Computed properties of InGaAl8Sb10 (Cm)

InGaAl8Sb10 was built from InGaAl8As10 (Cm; itself made from GaAl4Sb5 by substitution) by replacing As by Sb.

How was it computed?
We optimised the atoms and lattice with plane-wave PBE in VASP, keeping the symmetry. We then ran the hybrid HSE06@PBE (GPAW) on the result. For comparison we relaxed it with the machine-learned potential PET-MAD-S 1.6.

Computing times, on virtual CPUs of a shared server
Method | k-points | One run
PBE (VASP) | 5×5×2 | not given
r2SCAN+rVV10 (VASP) | 5×5×2 | not given
HSE06@PBE (GPAW) | 3×3×1 | 7.2 min on 8 CPUs
PET-MAD-S 1.6 | n/a | under 1 s on 1 CPU
One run is the wall time to compute the 20-atom cell from scratch, at fixed geometry with those k-points, plus any analysis of its bands, orbitals and charges, which differs between methods.

Where are the atoms?
The crystal is monoclinic (Cm). Its primitive cell in POSCAR format:
InGaAl8Sb10
1.0
0 -4.443 0
3.1278 2.2215 11.0791
-12.5133 0 0.0001
Al Ga Sb In
8 1 10 1
Direct
0.6017 0.2035 0.3055
0.2012 0.4025 0.0995
0.7986 0.5972 0.3983
0.3994 0.7987 0.2046
0.6009 0.2018 0.7964
0.2008 0.4017 0.6013
0.7994 0.5987 0.9005
0.398 0.796 0.6946
0.9999 0.9997 0.5007
0.5004 0.0009 0.1379
0.1008 0.2016 0.4285
0.6993 0.3986 0.2229
0.3015 0.603 0.0261
0.8993 0.7986 0.3275
0.4996 0.9992 0.6246
0.1045 0.2091 0.9203
0.7008 0.4016 0.7242
0.2984 0.5968 0.5209
0.8954 0.7908 0.816
0.0001 0.0002 0.9994

What does the calculation predict?
Method | Band gap (eV) | Formation energy (eV/atom) | Volume per atom (Å³) | Bulk modulus (GPa)
PBE | 0.74 | −0.155 | 30.80 | n/a
HSE06@PBE | 1.36 | n/a | n/a | n/a
PET-MAD-S 1.6 | n/a | −0.254 | 29.98 | 50

In PBE the gap is direct; the valence edge is mainly Sb p; the conduction edge is mainly Sb s and Al s.

What is known of its stability?
At 0 K, PET-MAD-S 1.6 finds no imaginary vibration in a supercell of 80 atoms.